Relaxed structures: ZrVGe

In ZrVGe, every V atom was replaced by Cr, Mn, Nb or W. Each began in the structure of ZrVGe, and the atoms and the lattice relaxed within its symmetry.

ZrVGe (I4/mmm), relaxed in r2SCAN (VASP):
{"group": "I4/mmm", "cell": {"a": 3.735, "c": 14.523}, "sites": [["Ge", "4e", 0, 0, 0.3735], ["V", "4c", 0, 0.5, 0], ["Zr", "4e", 0, 0, 0.1762]]}

ZrVGe (I4/mmm), relaxed in PBEsol (GPAW):
{"group": "I4/mmm", "cell": {"a": 3.705, "c": 14.418}, "sites": [["Ge", "4e", 0, 0, 0.3728], ["V", "4c", 0, 0.5, 0], ["Zr", "4e", 0, 0, 0.1765]]}

ZrMnGe (I4/mmm), spin-polarized, relaxed in PBEsol (GPAW):
{"group": "I4/mmm", "cell": {"a": 3.755, "c": 13.527}, "sites": [["Ge", "4e", 0, 0, 0.379], ["Mn", "4c", 0, 0.5, 0], ["Zr", "4e", 0, 0, 0.1673]]}

ZrNbGe (I4/mmm), relaxed in PBEsol (GPAW):
{"group": "I4/mmm", "cell": {"a": 3.827, "c": 14.823}, "sites": [["Ge", "4e", 0, 0, 0.3649], ["Nb", "4c", 0, 0.5, 0], ["Zr", "4e", 0, 0, 0.1771]]}

ZrWGe (I4/mmm), unstable to distortion according to a learned potential, relaxed in PBEsol (GPAW):
{"group": "I4/mmm", "cell": {"a": 3.831, "c": 14.261}, "sites": [["Ge", "4e", 0, 0, 0.366], ["W", "4c", 0, 0.5, 0], ["Zr", "4e", 0, 0, 0.17]]}

ZrCrGe (I4/mmm), held on the lattice of ZrVGe, spin-polarized, relaxed in r2SCAN (VASP):
{"group": "I4/mmm", "cell": {"a": 3.735, "c": 14.524}, "sites": [["Cr", "4c", 0, 0.5, 0], ["Ge", "4e", 0, 0, 0.3776], ["Zr", "4e", 0, 0, 0.1742]]}

ZrCrGe (I4/mmm), held on the lattice of ZrVGe, spin-polarized, relaxed in PBEsol (GPAW):
{"group": "I4/mmm", "cell": {"a": 3.705, "c": 14.418}, "sites": [["Cr", "4c", 0, 0.5, 0], ["Ge", "4e", 0, 0, 0.3776], ["Zr", "4e", 0, 0, 0.172]]}
